Crystal record: K3Mn2O2F7 (C2/c)

The starting structure is that of Cs3V2O2F7 (C2/c), with V replaced by Mn, and Cs replaced by K.

Method
VASP relaxed the atoms and the lattice in PBE+U, with PBE PAW potentials (O, F, K_sv, Mn_pv), a 520 eV cutoff, Gaussian smearing of 0.05 eV, U = 3.9 eV on Mn d and 5×5×2 k-points along the computed cell's own vectors. r2SCAN was run once at that geometry, with no U, from the same starting spins. The spins are collinear and spin–orbit coupling is left out, so no moment has an orbital part. An atom's moment is the part within a sphere round it, so the atoms' moments needn't add up to the cell's. In a test, such moments on V to Ni lay typically 0.2 to 0.4 μB from measured ordered moments. In a test, a search of spin orders like the one below ended with antiparallel spins for three in four known antiferromagnets, and with parallel ones for seven in eight ferromagnets.

Computing times, on virtual CPUs of a shared server
Method | k-points | Work | Runs | Total CPU time
PBE+U (VASP) | 5×5×2 | 1 cell of 28 atoms, relaxed | 4 | 9.2 h
r2SCAN (VASP) | 5×5×2 | 1 cell of 28 atoms, fixed geometry | 1 | 5.4 h
A total includes any relaxation, mostly from another method's geometry, and further runs for band edges, spin states, other properties or references, whose cells and meshes can differ.

The PBE+U formation energy is against the pure elements, each relaxed by the same method but with no U on Mn. It includes the fitted corrections of Wang et al. (2021) that the Materials Project uses: −0.687 eV for each O, −0.462 eV for each F and −1.668 eV for each Mn. In a test on known compounds, such values lay typically 0.05 eV per atom from measured enthalpies, and over 0.18 in one case of ten. It doesn't show whether the crystal is stable against other compounds.

Structure
The crystal is monoclinic (C2/c). Its 28-atom cell in fractional coordinates:
a, b, c = 5.828, 5.828, 14.738 Å; α, β, γ = 89.36°, 89.36°, 119.15°
O 0.6739 0.8411 0.4021
O 0.3261 0.1589 0.5979
O 0.8411 0.6739 0.9021
O 0.1589 0.3261 0.0979
F 0.7154 0.8548 0.753
F 0.1452 0.2846 0.747
F 0.1488 0.8512 0.75
F 0.2846 0.1452 0.247
F 0.8548 0.7154 0.253
F 0.8512 0.1488 0.25
F 0.1359 0.299 0.4048
F 0.1407 0.836 0.4056
F 0.8641 0.701 0.5952
F 0.8593 0.164 0.5944
F 0.299 0.1359 0.9048
F 0.836 0.1407 0.9056
F 0.701 0.8641 0.0952
F 0.164 0.8593 0.0944
K 0.3327 0.6673 0.25
K 0.6673 0.3327 0.75
K 0.3271 0.6534 0.9425
K 0.6729 0.3466 0.0575
K 0.6534 0.3271 0.4425
K 0.3466 0.6729 0.5575
Mn 0.0173 0.0323 0.1528
Mn 0.9827 0.9677 0.8472
Mn 0.0323 0.0173 0.6528
Mn 0.9677 0.9827 0.3472

Spin moments in μB, in the same order of atoms:
PBE+U: 0.08 0.08 0.08 0.08 0.00 0.00 0.00 0.00 0.00 0.00 0.00 0.00 0.00 0.00 0.00 0.00 0.00 0.00 0.00 0.00 0.00 0.00 0.00 0.00 2.82 2.82 2.82 2.82
r2SCAN: 0.23 0.23 0.23 0.23 0.01 0.01 0.01 0.01 0.01 0.01 0.02 0.02 0.02 0.02 0.02 0.02 0.02 0.02 0.00 0.00 0.00 0.00 0.00 0.00 2.58 2.58 2.58 2.58

Results
Net spin moment of the 28-atom cell: PBE+U gives 12.00 μB, r2SCAN gives 12.00 μB
Formation energy: PBE+U gives −2.542 eV/atom
Volume: PBE+U gives 15.61 Å³ per atom

In PBE+U the state given has parallel spins, and a gap at the computed k-points. Its spins started with sizes of 5 μB on Mn. The crystal was first relaxed from a start with parallel spins, and two other patterns of signs were then tried at that geometry. The first state is the one given. The nearest other had antiparallel spins that cancel, and lay within 1 meV per atom of Mn of it, above or below. So small a difference leaves the true order open. The relaxation kept the symmetry of the atoms and their starting spins. Any distortions of under 0.02 Å were then averaged out.